Relaxed structures: Sc3GaAlN5

A uniaxial stress strained Sc3GaAlN5 along [0001]. Positive strain is tensile. Indices refer to the conventional cell of the ordered crystal (R3m). The atoms and the rest of the lattice relaxed, so that the only stress is the imposed one.

Sc3GaAlN5 (R3m), -3% uniaxial strain along [0001], relaxed in r2SCAN:
{"group": "R3m", "cell": {"a": 3.338, "c": 39.864}, "sites": [["Al", "3a", 0, 0, 0.398], ["Ga", "3a", 0, 0, 0.003], ["N", "3a", 0, 0, 0.0515], ["N", "3a", 0, 0, 0.2517], ["N", "3a", 0, 0, 0.4447], ["N", "3a", 0, 0, 0.6552], ["N", "3a", 0, 0, 0.8479], ["Sc", "3a", 0, 0, 0.1994], ["Sc", "3a", 0, 0, 0.6029], ["Sc", "3a", 0, 0, 0.7957]]}

Sc3GaAlN5 (R3m), -3% uniaxial strain along [0001], relaxed in PBEsol:
{"group": "R3m", "cell": {"a": 3.327, "c": 39.717}, "sites": [["Al", "3a", 0, 0, 0.398], ["Ga", "3a", 0, 0, 0.0027], ["N", "3a", 0, 0, 0.0515], ["N", "3a", 0, 0, 0.2516], ["N", "3a", 0, 0, 0.445], ["N", "3a", 0, 0, 0.6549], ["N", "3a", 0, 0, 0.8481], ["Sc", "3a", 0, 0, 0.1995], ["Sc", "3a", 0, 0, 0.6027], ["Sc", "3a", 0, 0, 0.796]]}

Sc3GaAlN5 (R3m), -1.5% uniaxial strain along [0001], relaxed in r2SCAN:
{"group": "R3m", "cell": {"a": 3.324, "c": 40.481}, "sites": [["Al", "3a", 0, 0, 0.3981], ["Ga", "3a", 0, 0, 0.0033], ["N", "3a", 0, 0, 0.0513], ["N", "3a", 0, 0, 0.2515], ["N", "3a", 0, 0, 0.4443], ["N", "3a", 0, 0, 0.6551], ["N", "3a", 0, 0, 0.8477], ["Sc", "3a", 0, 0, 0.1997], ["Sc", "3a", 0, 0, 0.6032], ["Sc", "3a", 0, 0, 0.7959]]}

Sc3GaAlN5 (R3m), -1.5% uniaxial strain along [0001], relaxed in PBEsol:
{"group": "R3m", "cell": {"a": 3.312, "c": 40.331}, "sites": [["Al", "3a", 0, 0, 0.3981], ["Ga", "3a", 0, 0, 0.003], ["N", "3a", 0, 0, 0.0513], ["N", "3a", 0, 0, 0.2514], ["N", "3a", 0, 0, 0.4447], ["N", "3a", 0, 0, 0.6548], ["N", "3a", 0, 0, 0.8478], ["Sc", "3a", 0, 0, 0.1997], ["Sc", "3a", 0, 0, 0.603], ["Sc", "3a", 0, 0, 0.7962]]}

Sc3GaAlN5 (R3m), +1.5% uniaxial strain along [0001], relaxed in r2SCAN:
{"group": "R3m", "cell": {"a": 3.299, "c": 41.714}, "sites": [["Al", "3a", 0, 0, 0.6018], ["Ga", "3a", 0, 0, 0.9962], ["N", "3a", 0, 0, 0.1527], ["N", "3a", 0, 0, 0.3451], ["N", "3a", 0, 0, 0.5562], ["N", "3a", 0, 0, 0.7488], ["N", "3a", 0, 0, 0.9489], ["Sc", "3a", 0, 0, 0.2039], ["Sc", "3a", 0, 0, 0.3964], ["Sc", "3a", 0, 0, 0.8]]}

Sc3GaAlN5 (R3m), +1.5% uniaxial strain along [0001], relaxed in PBEsol:
{"group": "R3m", "cell": {"a": 3.287, "c": 41.56}, "sites": [["Al", "3a", 0, 0, 0.6017], ["Ga", "3a", 0, 0, 0.9965], ["N", "3a", 0, 0, 0.1525], ["N", "3a", 0, 0, 0.3454], ["N", "3a", 0, 0, 0.5559], ["N", "3a", 0, 0, 0.7489], ["N", "3a", 0, 0, 0.9489], ["Sc", "3a", 0, 0, 0.2036], ["Sc", "3a", 0, 0, 0.3966], ["Sc", "3a", 0, 0, 0.7999]]}

Sc3GaAlN5 (R3m), +3% uniaxial strain along [0001], relaxed in r2SCAN:
{"group": "R3m", "cell": {"a": 3.288, "c": 42.33}, "sites": [["Al", "3a", 0, 0, 0.6017], ["Ga", "3a", 0, 0, 0.9961], ["N", "3a", 0, 0, 0.1528], ["N", "3a", 0, 0, 0.3451], ["N", "3a", 0, 0, 0.5564], ["N", "3a", 0, 0, 0.7489], ["N", "3a", 0, 0, 0.9489], ["Sc", "3a", 0, 0, 0.2038], ["Sc", "3a", 0, 0, 0.3962], ["Sc", "3a", 0, 0, 0.7999]]}

Sc3GaAlN5 (R3m), +3% uniaxial strain along [0001], relaxed in PBEsol:
{"group": "R3m", "cell": {"a": 3.275, "c": 42.174}, "sites": [["Al", "3a", 0, 0, 0.3983], ["Ga", "3a", 0, 0, 0.0037], ["N", "3a", 0, 0, 0.051], ["N", "3a", 0, 0, 0.251], ["N", "3a", 0, 0, 0.4439], ["N", "3a", 0, 0, 0.6545], ["N", "3a", 0, 0, 0.8473], ["Sc", "3a", 0, 0, 0.2002], ["Sc", "3a", 0, 0, 0.6036], ["Sc", "3a", 0, 0, 0.7965]]}

Sc3GaAlN5 (R3m), +3% uniaxial strain along [0001], other dimensions held, relaxed in r2SCAN:
{"group": "R3m", "cell": {"a": 3.311, "c": 42.33}, "sites": [["Al", "3a", 0, 0, 0.6017], ["Ga", "3a", 0, 0, 0.9961], ["N", "3a", 0, 0, 0.1527], ["N", "3a", 0, 0, 0.3452], ["N", "3a", 0, 0, 0.5563], ["N", "3a", 0, 0, 0.7489], ["N", "3a", 0, 0, 0.9489], ["Sc", "3a", 0, 0, 0.2039], ["Sc", "3a", 0, 0, 0.3964], ["Sc", "3a", 0, 0, 0.8]]}

Sc3GaAlN5 (R3m), +3% uniaxial strain along [0001], other dimensions held, relaxed in PBEsol:
{"group": "R3m", "cell": {"a": 3.299, "c": 42.174}, "sites": [["Al", "3a", 0, 0, 0.3984], ["Ga", "3a", 0, 0, 0.0037], ["N", "3a", 0, 0, 0.051], ["N", "3a", 0, 0, 0.251], ["N", "3a", 0, 0, 0.444], ["N", "3a", 0, 0, 0.6545], ["N", "3a", 0, 0, 0.8474], ["Sc", "3a", 0, 0, 0.2001], ["Sc", "3a", 0, 0, 0.6034], ["Sc", "3a", 0, 0, 0.7964]]}
